MgPtTlSi (P63mc)

This crystal was modelled from MgPtHgSi (P63mc; itself made from Mg2PtSi by substitution) by replacing Hg by Tl.

We optimised the atoms and lattice with plane-wave PBE in VASP, keeping the symmetry. We then ran LAK (VASP) on the result. For comparison we relaxed it with the machine-learned potential PET-OMAD-S.

Computing times, on virtual CPUs of a shared server
Method | k-points | One run
PBE (VASP) | 10×10×4 | 2.4 min on 1 CPU
LAK (VASP) | 10×10×4 | 7.8 min on 2 CPUs
PET-OMAD-S | n/a | under 1 s on 1 CPU
One run is the wall time to compute the 8-atom cell from scratch, at fixed geometry with those k-points, plus any analysis of its bands, orbitals and charges, which differs between methods.

The cell's proportions changed by 48% as it relaxed. A machine-learned potential finds that this structure, once disturbed, distorts and gains at least 36 meV per atom. The density of states is a broadened average over interpolated bands, and can be 20% or more from the value at the Fermi level itself.

data_MgPtTlSi
_symmetry_space_group_name_H-M 'P63mc'
_symmetry_Int_Tables_number 186
_cell_length_a 4.107
_cell_length_b 4.107
_cell_length_c 12.689
_cell_angle_alpha 90
_cell_angle_beta 90
_cell_angle_gamma 120
loop_
_atom_site_label
_atom_site_fract_x
_atom_site_fract_y
_atom_site_fract_z
Mg1 0.3333 0.6667 0.3838
Si1 0 0 0.2595
Pt1 0.6667 0.3333 0.2696
Tl1 0.3333 0.6667 0.0871

Property | PBE | PET-OMAD-S | LAK
Formation energy (eV/atom) | −0.324 | −0.329 | n/a
Volume per atom (Å³) | 23.17 | 21.27 | n/a
Density of states within 0.4 eV of E_F (states/eV per atom) | 0.33 | n/a | 0.27

It has no band gap in PBE.

At 0 K, PET-OMAD-S finds a vibration that is very soft or unstable.